Relaxed structures: Co5Ni3Pt2

Shear strain was applied to Co5Ni3Pt2 between [010] and [001]. The strain is the decrease of the right angle between them, in hundredths of a radian. Indices refer to the conventional cell of the ordered crystal (Amm2). Only the atoms relaxed in the strained cells.

Co5Ni3Pt2 (Amm2), spin-polarized, relaxed in r2SCAN:
{"group": "Amm2", "cell": {"a": 4.09, "b": 2.603, "c": 22.104}, "sites": [["Co", "2a", 0, 0, 0.1293], ["Co", "2a", 0, 0, 0.7353], ["Co", "2a", 0, 0, 0.9377], ["Co", "2b", 0.5, 0, 0.2666], ["Co", "2b", 0.5, 0, 0.4704], ["Ni", "2a", 0, 0, 0.3321], ["Ni", "2a", 0, 0, 0.5341], ["Ni", "2b", 0.5, 0, 0.0619], ["Pt", "2b", 0.5, 0, 0.6651], ["Pt", "2b", 0.5, 0, 0.8676]]}

Co5Ni3Pt2 (Amm2), +2.25% shear strain between [010] and [001], spin-polarized, relaxed in r2SCAN:
{"group": "Pm", "cell": {"a": 2.605, "b": 4.092, "c": 11.103, "beta": 95.44}, "sites": [["Co", "1a", 0.1268, 0, 0.2583], ["Co", "1a", 0.7493, 0, 0.4706], ["Co", "1a", 0.9447, 0, 0.8753], ["Co", "1b", 0.2645, 0.5, 0.5333], ["Co", "1b", 0.4666, 0.5, 0.9409], ["Ni", "1a", 0.3343, 0, 0.6641], ["Ni", "1a", 0.5358, 0, 0.068], ["Ni", "1b", 0.057, 0.5, 0.1239], ["Pt", "1b", 0.6578, 0.5, 0.3302], ["Pt", "1b", 0.8632, 0.5, 0.7353]]}

Co5Ni3Pt2 (Amm2), +2.25% shear strain between [010] and [001], spin-polarized, relaxed in PBEsol:
{"group": "Pm", "cell": {"a": 2.579, "b": 4.08, "c": 10.995, "beta": 95.44}, "sites": [["Co", "1a", 0.1312, 0, 0.26], ["Co", "1a", 0.7406, 0, 0.4694], ["Co", "1a", 0.9457, 0, 0.8756], ["Co", "1b", 0.2634, 0.5, 0.5329], ["Co", "1b", 0.4678, 0.5, 0.9403], ["Ni", "1a", 0.3312, 0, 0.6634], ["Ni", "1a", 0.536, 0, 0.067], ["Ni", "1b", 0.0595, 0.5, 0.1252], ["Pt", "1b", 0.6619, 0.5, 0.3305], ["Pt", "1b", 0.8629, 0.5, 0.7359]]}

Co5Ni3Pt2 (Amm2), +4.5% shear strain between [010] and [001], spin-polarized, relaxed in r2SCAN:
{"group": "Pm", "cell": {"a": 2.605, "b": 4.092, "c": 11.076, "beta": 94.17}, "sites": [["Co", "1a", 0.1251, 0, 0.2582], ["Co", "1a", 0.761, 0, 0.4705], ["Co", "1a", 0.9523, 0, 0.8752], ["Co", "1b", 0.2623, 0.5, 0.5336], ["Co", "1b", 0.4633, 0.5, 0.9411], ["Ni", "1a", 0.3357, 0, 0.664], ["Ni", "1a", 0.5381, 0, 0.0678], ["Ni", "1b", 0.0528, 0.5, 0.124], ["Pt", "1b", 0.6513, 0.5, 0.3302], ["Pt", "1b", 0.8581, 0.5, 0.7354]]}

Co5Ni3Pt2 (Amm2), +4.5% shear strain between [010] and [001], spin-polarized, relaxed in PBEsol:
{"group": "Pm", "cell": {"a": 2.58, "b": 4.08, "c": 10.969, "beta": 94.17}, "sites": [["Co", "1a", 0.1321, 0, 0.2599], ["Co", "1a", 0.7467, 0, 0.4693], ["Co", "1a", 0.9541, 0, 0.8756], ["Co", "1b", 0.2605, 0.5, 0.533], ["Co", "1b", 0.4658, 0.5, 0.9404], ["Ni", "1a", 0.3302, 0, 0.6632], ["Ni", "1a", 0.5386, 0, 0.0669], ["Ni", "1b", 0.0562, 0.5, 0.1252], ["Pt", "1b", 0.6584, 0.5, 0.3306], ["Pt", "1b", 0.8573, 0.5, 0.736]]}

Co5Ni3Pt2 (Amm2), +6.75% shear strain between [010] and [001], spin-polarized, relaxed in r2SCAN:
{"group": "Pm", "cell": {"a": 2.606, "b": 4.092, "c": 11.05, "beta": 92.89}, "sites": [["Co", "1a", 0.1236, 0, 0.2581], ["Co", "1a", 0.7707, 0, 0.4702], ["Co", "1a", 0.9604, 0, 0.875], ["Co", "1b", 0.2603, 0.5, 0.534], ["Co", "1b", 0.4615, 0.5, 0.9415], ["Ni", "1a", 0.3359, 0, 0.6636], ["Ni", "1a", 0.5405, 0, 0.0676], ["Ni", "1b", 0.0492, 0.5, 0.1242], ["Pt", "1b", 0.6453, 0.5, 0.3302], ["Pt", "1b", 0.8526, 0.5, 0.7356]]}

Co5Ni3Pt2 (Amm2), +6.75% shear strain between [010] and [001], spin-polarized, relaxed in PBEsol:
{"group": "Pm", "cell": {"a": 2.58, "b": 4.08, "c": 10.943, "beta": 92.89}, "sites": [["Co", "1a", 0.1324, 0, 0.2598], ["Co", "1a", 0.7537, 0, 0.4694], ["Co", "1a", 0.9634, 0, 0.8755], ["Co", "1b", 0.2577, 0.5, 0.5332], ["Co", "1b", 0.4648, 0.5, 0.9408], ["Ni", "1a", 0.3287, 0, 0.6629], ["Ni", "1a", 0.5413, 0, 0.0668], ["Ni", "1b", 0.0528, 0.5, 0.1252], ["Pt", "1b", 0.6541, 0.5, 0.3306], ["Pt", "1b", 0.851, 0.5, 0.736]]}
